Relaxed structures: CsNaCd2Sb2

In CsNaCd2Sb2, every Cd atom was replaced by Mg, Zn or Sn. Each began in the structure of CsNaCd2Sb2, and the atoms and the lattice relaxed within its symmetry.

CsNaCd2Sb2 (P-3m1), relaxed in vdW-DF3-opt2 (Quantum ESPRESSO):
{"group": "P-3m1", "cell": {"a": 4.871, "c": 9.361}, "sites": [["Cd", "2d", "1/3", "2/3", 0.3511], ["Cs", "1a", 0, 0, 0], ["Na", "1b", 0, 0, 0.5], ["Sb", "2d", "1/3", "2/3", 0.7148]]}

CsNaCd2Sb2 (P-3m1), relaxed in WC (SIESTA):
{"group": "P-3m1", "cell": {"a": 4.878, "c": 9.152}, "sites": [["Cd", "2d", "1/3", "2/3", 0.3633], ["Cs", "1a", 0, 0, 0], ["Na", "1b", 0, 0, 0.5], ["Sb", "2d", "1/3", "2/3", 0.7143]]}

CsNaMg2Sb2 (P-3m1), relaxed in PBEsol (our DFT code):
{"group": "P-3m1", "cell": {"a": 4.907, "c": 9.102}, "sites": [["Cs", "1a", 0, 0, 0], ["Mg", "2d", "1/3", "2/3", 0.3666], ["Na", "1b", 0, 0, 0.5], ["Sb", "2d", "1/3", "2/3", 0.7017]]}

CsNaMg2Sb2 (P-3m1), relaxed in vdW-DF3-opt2 (Quantum ESPRESSO):
{"group": "P-3m1", "cell": {"a": 4.912, "c": 9.128}, "sites": [["Cs", "1a", 0, 0, 0], ["Mg", "2d", "1/3", "2/3", 0.3642], ["Na", "1b", 0, 0, 0.5], ["Sb", "2d", "1/3", "2/3", 0.7017]]}

CsNaMg2Sb2 (P-3m1), relaxed in HSE06 (our DFT code):
{"group": "P-3m1", "cell": {"a": 4.925, "c": 9.289}, "sites": [["Cs", "1a", 0, 0, 0], ["Mg", "2d", "1/3", "2/3", 0.3685], ["Na", "1b", 0, 0, 0.5], ["Sb", "2d", "1/3", "2/3", 0.6974]]}

CsNaZn2Sb2 (P-3m1), relaxed in PBEsol (our DFT code):
{"group": "P-3m1", "cell": {"a": 4.501, "c": 10.165}, "sites": [["Cs", "1a", 0, 0, 0], ["Na", "1b", 0, 0, 0.5], ["Sb", "2d", "1/3", "2/3", 0.7144], ["Zn", "2d", "1/3", "2/3", 0.3098]]}

CsNaZn2Sb2 (P-3m1), relaxed in vdW-DF3-opt2 (Quantum ESPRESSO):
{"group": "P-3m1", "cell": {"a": 4.522, "c": 10.173}, "sites": [["Cs", "1a", 0, 0, 0], ["Na", "1b", 0, 0, 0.5], ["Sb", "2d", "1/3", "2/3", 0.7151], ["Zn", "2d", "1/3", "2/3", 0.3121]]}

CsNaZn2Sb2 (P-3m1), relaxed in HSE06 (our DFT code):
{"group": "P-3m1", "cell": {"a": 4.55, "c": 10.444}, "sites": [["Cs", "1a", 0, 0, 0], ["Na", "1b", 0, 0, 0.5], ["Sb", "2d", "1/3", "2/3", 0.7133], ["Zn", "2d", "1/3", "2/3", 0.3064]]}

CsNaSn2Sb2 (P-3m1), relaxed in PBEsol (our DFT code):
{"group": "P-3m1", "cell": {"a": 5.401, "c": 8.123}, "sites": [["Cs", "1a", 0, 0, 0], ["Na", "1b", 0, 0, 0.5], ["Sb", "2d", "1/3", "2/3", 0.7003], ["Sn", "2d", "1/3", "2/3", 0.3372]]}

CsNaSn2Sb2 (P-3m1), relaxed in vdW-DF3-opt2 (Quantum ESPRESSO):
{"group": "P-3m1", "cell": {"a": 5.45, "c": 8.083}, "sites": [["Cs", "1a", 0, 0, 0], ["Na", "1b", 0, 0, 0.5], ["Sb", "2d", "1/3", "2/3", 0.702], ["Sn", "2d", "1/3", "2/3", 0.3342]]}

CsNaSn2Sb2 (P-3m1), relaxed in HSE06 (our DFT code):
{"group": "P-3m1", "cell": {"a": 5.462, "c": 8.398}, "sites": [["Cs", "1a", 0, 0, 0], ["Na", "1b", 0, 0, 0.5], ["Sb", "2d", "1/3", "2/3", 0.6936], ["Sn", "2d", "1/3", "2/3", 0.3432]]}

CsNaSn2Sb2 (P-3m1), relaxed in WC (SIESTA):
{"group": "P-3m1", "cell": {"a": 5.445, "c": 8.119}, "sites": [["Cs", "1a", 0, 0, 0], ["Na", "1b", 0, 0, 0.5], ["Sb", "2d", "1/3", "2/3", 0.7029], ["Sn", "2d", "1/3", "2/3", 0.3349]]}

CsNaMg2Sb2 (P-3m1), held on the lattice of CsNaCd2Sb2, relaxed in r2SCAN (our DFT code):
{"group": "P-3m1", "cell": {"a": 4.877, "c": 9.576}, "sites": [["Cs", "1a", 0, 0, 0], ["Mg", "2d", "1/3", "2/3", 0.3688], ["Na", "1b", 0, 0, 0.5], ["Sb", "2d", "1/3", "2/3", 0.6945]]}

CsNaMg2Sb2 (P-3m1), held on the lattice of CsNaCd2Sb2, relaxed in PBEsol (our DFT code):
{"group": "P-3m1", "cell": {"a": 4.846, "c": 9.286}, "sites": [["Cs", "1a", 0, 0, 0], ["Mg", "2d", "1/3", "2/3", 0.3671], ["Na", "1b", 0, 0, 0.5], ["Sb", "2d", "1/3", "2/3", 0.7007]]}

CsNaMg2Sb2 (P-3m1), held on the lattice of CsNaCd2Sb2, relaxed in vdW-DF3-opt2 (Quantum ESPRESSO):
{"group": "P-3m1", "cell": {"a": 4.871, "c": 9.362}, "sites": [["Cs", "1a", 0, 0, 0], ["Mg", "2d", "1/3", "2/3", 0.3645], ["Na", "1b", 0, 0, 0.5], ["Sb", "2d", "1/3", "2/3", 0.6999]]}

CsNaMg2Sb2 (P-3m1), held on the lattice of CsNaCd2Sb2, relaxed in HSE06 (our DFT code):
{"group": "P-3m1", "cell": {"a": 4.879, "c": 9.621}, "sites": [["Cs", "1a", 0, 0, 0], ["Mg", "2d", "1/3", "2/3", 0.3693], ["Na", "1b", 0, 0, 0.5], ["Sb", "2d", "1/3", "2/3", 0.6945]]}
